Orthorhombic Ta3SnC from first principles

Ta3SnC was modelled from Ta3SiC (Cmcm) by replacing Si by Sn.

The DFT code relaxed the cell in r2SCAN, with the DFT code's soft PAW datasets, plane waves to 500 eV, Gaussian smearing of 0.1 eV. A copy was also relaxed with PBEsol and the machine-learned potential MACE-MPA-0.

Computing times, on virtual CPUs of a shared AMD EPYC server
Method | k-points | One run
r2SCAN | 11×11×4 | 2.1 min on 1 CPU
PBEsol | 11×11×4 | 77 s on 1 CPU
MACE-MPA-0 | n/a | under 1 s on 1 CPU
One run is the wall time to compute the 10-atom cell from scratch, at fixed geometry with those k-points, plus any analysis of its bands, orbitals and charges, which differs between methods.

The formation energy's elemental references include diamond-cubic C. The density of states is a broadened average over interpolated bands, and can be 20% or more from the value at the Fermi level itself.

Property | r2SCAN | PBEsol | MACE-MPA-0
Formation energy (eV/atom) | −0.331 | −0.346 | −0.323
Volume per atom (Å³) | 16.06 | 15.83 | 16.01
Bulk modulus (GPa) | 190 | 192 | 182
Density of states at E_F (states/eV per atom) | 0.53 | 0.58 | n/a
Shear modulus (GPa) | 63 | 68 | 70
Debye temperature from elasticity (K) | 283 | 291 | 297
Highest phonon at Γ (cm⁻¹) | n/a | 678 | 484

It has no band gap in r2SCAN, and the states at the Fermi level are mainly Ta d.

At 0 K, PBEsol finds no imaginary vibration at the zone centre.

The crystal is orthorhombic (Cmcm). Its primitive cell in extended XYZ format, in Å:
10
Lattice="1.6265 -5.7814 0 1.6265 5.7814 0 0 0 8.5416" pbc="T T T"
C 0 0 0
C 0 0 4.271
Sn 1.627 2.76 2.135
Sn 1.627 -2.76 6.406
Ta 1.627 -5.404 2.135
Ta 1.627 5.404 6.406
Ta 1.627 -1.407 0.398
Ta 1.627 1.407 8.144
Ta 1.627 1.407 4.668
Ta 1.627 -1.407 3.873